W2Co21B6 (Fm-3m)

The starting structure is Materials Project mp-672221.

Method
VASP relaxed the atoms and the lattice in PBE, with PBE PAW potentials (B, Co, W_sv), a 520 eV cutoff, Gaussian smearing of 0.1 eV and 5×5×5 k-points along the computed cell's own vectors. The spins are collinear and spin–orbit coupling is left out, so no moment has an orbital part. An atom's moment is the part within a sphere round it, so the atoms' moments needn't add up to the cell's. In a test, such moments on V to Ni lay typically 0.2 to 0.4 μB from measured ordered moments.

Computing times, on virtual CPUs of a shared Intel Xeon server
Method | k-points | Work | Runs | Total CPU time
PBE (VASP) | 5×5×5 | 1 cell of 29 atoms, relaxed | 2 | 70 min
A total includes any relaxation, mostly from another method's geometry, and further runs for band edges, spin states, other properties or references, whose cells and meshes can differ.

The PBE formation energy is against the pure elements, each relaxed by the same method, and has no fitted corrections. In a test on known compounds, such values lay typically 0.05 eV per atom from measured enthalpies, and over 0.18 in one case of ten. It doesn't show whether the crystal is stable against other compounds.

Results
Property | Method and value
Net spin moment of the 29-atom cell | PBE gives 17.86 μB
Formation energy | PBE gives −0.223 eV/atom
Volume | PBE gives 9.82 Å³ per atom

In PBE the state given has parallel spins, and no gap or one of under 0.1 eV. Its spins started with sizes of 2.5 μB on Co. The crystal was relaxed from a start with parallel spins. No other order was tried, so the true one is left open. The relaxation kept the symmetry of the atoms and their starting spins. Any distortions of under 0.02 Å were then averaged out.

Structure
The crystal is cubic, Fm-3m (No. 225), with a = 10.443 Å. These and the sites are of the conventional cell, and the computed one has 29 atoms.

Element | Site | Position | Spin moment in PBE (μB)
B | 24e | 0, 0, 0.2743 | −0.05
Co | 48h | 0, 0.1694, 0.1694 | 1.18
Co | 32f | 0.1178, 0.1178, 0.3822 | 0.38
Co | 4a | 0, 0, 0 | 1.62
W | 8c | 1/4, 1/4, 1/4 | −0.19

Experiment
The measured lattice constant a is 10.498 Å (Crystallography Open Database entry 1511587, 1966), while PBE gives 10.443 Å.